Relaxed structures: Ba2PCl

One point defect at a time was put into Ba2PCl: P vacancy; Cl-on-P antisite; P-on-Cl antisite. The perfect cell has 28 atoms. Its lattice was held, and the atoms relaxed.

A neutral P vacancy in Ba2PCl (R-3m), 28-atom cell, relaxed in LDA (GPAW):
{"group": "R-3", "cell": {"a": 12.055, "c": 21.872}, "sites": [["Ba", "6c", 0, 0, 0.2559], ["Ba", "18f", 0.0476, 0.2425, 0.9224], ["Ba", "18f", 0.0486, 0.2379, 0.4105], ["Cl", "3b", 0, 0, 0.5], ["Cl", "18f", 0.0457, 0.2389, 0.1663], ["P", "18f", 0.0508, 0.2417, 0.6672]]}

A neutral Cl-on-P antisite in Ba2PCl (R-3m), 28-atom cell, relaxed in LDA (GPAW):
{"group": "R-3", "cell": {"a": 12.055, "c": 21.872}, "sites": [["Ba", "6c", 0, 0, 0.2573], ["Ba", "18f", 0.0481, 0.238, 0.4107], ["Ba", "18f", 0.0491, 0.2471, 0.9208], ["Cl", "3a", 0, 0, 0], ["Cl", "3b", 0, 0, 0.5], ["Cl", "18f", 0.0451, 0.2356, 0.1662], ["P", "18f", 0.0513, 0.2431, 0.6667]]}

A neutral P-on-Cl antisite in Ba2PCl (R-3m), 28-atom cell, spin-polarized, relaxed in LDA (GPAW):
{"group": "R-3", "cell": {"a": 12.055, "c": 21.872}, "sites": [["Ba", "6c", 0, 0, 0.2447], ["Ba", "18f", 0.0456, 0.2369, 0.4224], ["Ba", "18f", 0.0463, 0.2335, 0.9123], ["Cl", "18f", 0.0458, 0.2359, 0.6667], ["P", "3a", 0, 0, 0], ["P", "3b", 0, 0, 0.5], ["P", "18f", 0.0472, 0.2398, 0.1694]]}
